Relaxed structures: Ba2ZrTiO6

A uniaxial stress strained Ba2ZrTiO6 along [110]. Positive strain is tensile. Indices refer to the conventional cell of the ordered crystal (P4/mmm). On the cubic axes of the simpler crystal in which Ti and Zr aren't told apart, [110] is of the type <100>. The atoms and the rest of the lattice relaxed, so that the only stress is the imposed one.

Ba2ZrTiO6 (P4/mmm), +1% uniaxial strain along [110], relaxed in PBEsol (GPAW):
{"group": "Cmmm", "cell": {"a": 8.122, "b": 8.222, "c": 4.093}, "sites": [["Ba", "4f", 0.25, 0.25, 0.5], ["O", "2c", 0, 0.5, 0.5], ["O", "2d", 0, 0, 0.5], ["O", "4g", 0.2424, 0, 0], ["O", "4i", 0, 0.2429, 0], ["Ti", "2a", 0, 0, 0], ["Zr", "2b", 0, 0.5, 0]]}

Ba2ZrTiO6 (P4/mmm), +2% uniaxial strain along [110], relaxed in PBEsol (GPAW):
{"group": "Cmmm", "cell": {"a": 8.103, "b": 8.303, "c": 4.084}, "sites": [["Ba", "4f", 0.25, 0.25, 0.5], ["O", "2c", 0, 0.5, 0.5], ["O", "2d", 0, 0, 0.5], ["O", "4g", 0.2421, 0, 0], ["O", "4i", 0, 0.2433, 0], ["Ti", "2a", 0, 0, 0], ["Zr", "2b", 0, 0.5, 0]]}

Ba2ZrTiO6 (P4/mmm), +3% uniaxial strain along [110], relaxed in PBEsol (GPAW):
{"group": "Cmmm", "cell": {"a": 8.086, "b": 8.384, "c": 4.076}, "sites": [["Ba", "4f", 0.25, 0.25, 0.5], ["O", "2c", 0, 0.5, 0.5], ["O", "2d", 0, 0, 0.5], ["O", "4g", 0.2419, 0, 0], ["O", "4i", 0, 0.2437, 0], ["Ti", "2a", 0, 0, 0], ["Zr", "2b", 0, 0.5, 0]]}

Ba2ZrTiO6 (P4/mmm), +3% uniaxial strain along [110], other dimensions held, relaxed in PBEsol (GPAW):
{"group": "Cmmm", "cell": {"a": 8.14, "b": 8.384, "c": 4.103}, "sites": [["Ba", "4f", 0.25, 0.25, 0.5], ["O", "2c", 0, 0.5, 0.5], ["O", "2d", 0, 0, 0.5], ["O", "4g", 0.242, 0, 0], ["O", "4i", 0, 0.2436, 0], ["Ti", "2a", 0, 0, 0], ["Zr", "2b", 0, 0.5, 0]]}
